Relaxed structures: InGaO3

In InGaO3, every In atom was replaced by Al or Sc. Each began in the structure of InGaO3, and the atoms and the lattice relaxed within its symmetry.

ScGaO3 (C2/m), held on the lattice of InGaO3, relaxed in PBEsol (VASP):
{"group": "C2/m", "cell": {"a": 13.002, "b": 3.233, "c": 6.019, "beta": 101.8}, "sites": [["Ga", "4i", 0.0893, 0, 0.7931], ["O", "4i", 0.0125, 0.5, 0.7449], ["O", "4i", 0.1525, 0, 0.0995], ["O", "4i", 0.1734, 0, 0.5718], ["Sc", "4i", 0.154, 0.5, 0.3143]]}
